Relaxed structures: KrF2

Hydrostatic pressure was applied to KrF2. The atoms and the lattice relaxed at each pressure.

KrF2 (P42/mnm), unstable to distortion according to a learned potential, relaxed in HSE06+D3 (VASP):
{"group": "P4_2/mnm", "cell": {"a": 4.651, "c": 5.851}, "sites": [["F", "4f", 0.2146, 0.7854, 0.5], ["Kr", "2a", 0, 0, 0]]}

KrF2 (P42/mnm), unstable to distortion according to a learned potential, relaxed in rev-vdW-DF2 (VASP):
{"group": "P4_2/mnm", "cell": {"a": 4.571, "c": 5.748}, "sites": [["F", "4f", 0.201, 0.799, 0.5], ["Kr", "2a", 0, 0, 0]]}

KrF2 (P42/mnm), unstable to distortion according to a learned potential, relaxed in r2SCAN+D3(BJ) (VASP):
{"group": "P4_2/mnm", "cell": {"a": 4.502, "c": 5.759}, "sites": [["F", "4f", 0.2001, 0.7999, 0.5], ["Kr", "2a", 0, 0, 0]]}

KrF2 (P42/mnm), at 1 GPa, relaxed in HSE06+D3 (VASP):
{"group": "P4_2/mnm", "cell": {"a": 4.537, "c": 5.693}, "sites": [["F", "4f", 0.2079, 0.7921, 0.5], ["Kr", "2a", 0, 0, 0]]}

KrF2 (P42/mnm), at 1 GPa, relaxed in rev-vdW-DF2 (VASP):
{"group": "P4_2/mnm", "cell": {"a": 4.494, "c": 5.626}, "sites": [["F", "4f", 0.1966, 0.8034, 0.5], ["Kr", "2a", 0, 0, 0]]}

KrF2 (P42/mnm), at 1 GPa, relaxed in r2SCAN+D3(BJ) (VASP):
{"group": "P4_2/mnm", "cell": {"a": 4.438, "c": 5.631}, "sites": [["F", "4f", 0.1964, 0.8036, 0.5], ["Kr", "2a", 0, 0, 0]]}

KrF2 (P42/mnm), at 2 GPa, relaxed in HSE06+D3 (VASP):
{"group": "P4_2/mnm", "cell": {"a": 4.465, "c": 5.584}, "sites": [["F", "4f", 0.2037, 0.7963, 0.5], ["Kr", "2a", 0, 0, 0]]}

KrF2 (P42/mnm), at 2 GPa, relaxed in rev-vdW-DF2 (VASP):
{"group": "P4_2/mnm", "cell": {"a": 4.438, "c": 5.535}, "sites": [["F", "4f", 0.1935, 0.8065, 0.5], ["Kr", "2a", 0, 0, 0]]}

KrF2 (P42/mnm), at 2 GPa, relaxed in r2SCAN+D3(BJ) (VASP):
{"group": "P4_2/mnm", "cell": {"a": 4.391, "c": 5.541}, "sites": [["F", "4f", 0.1938, 0.8062, 0.5], ["Kr", "2a", 0, 0, 0]]}

KrF2 (P42/mnm), at 3 GPa, relaxed in HSE06+D3 (VASP):
{"group": "P4_2/mnm", "cell": {"a": 4.412, "c": 5.505}, "sites": [["F", "4f", 0.2006, 0.7994, 0.5], ["Kr", "2a", 0, 0, 0]]}

KrF2 (P42/mnm), at 3 GPa, relaxed in rev-vdW-DF2 (VASP):
{"group": "P4_2/mnm", "cell": {"a": 4.397, "c": 5.463}, "sites": [["F", "4f", 0.1913, 0.8087, 0.5], ["Kr", "2a", 0, 0, 0]]}

KrF2 (P42/mnm), at 3 GPa, relaxed in r2SCAN+D3(BJ) (VASP):
{"group": "P4_2/mnm", "cell": {"a": 4.355, "c": 5.469}, "sites": [["F", "4f", 0.1918, 0.8082, 0.5], ["Kr", "2a", 0, 0, 0]]}
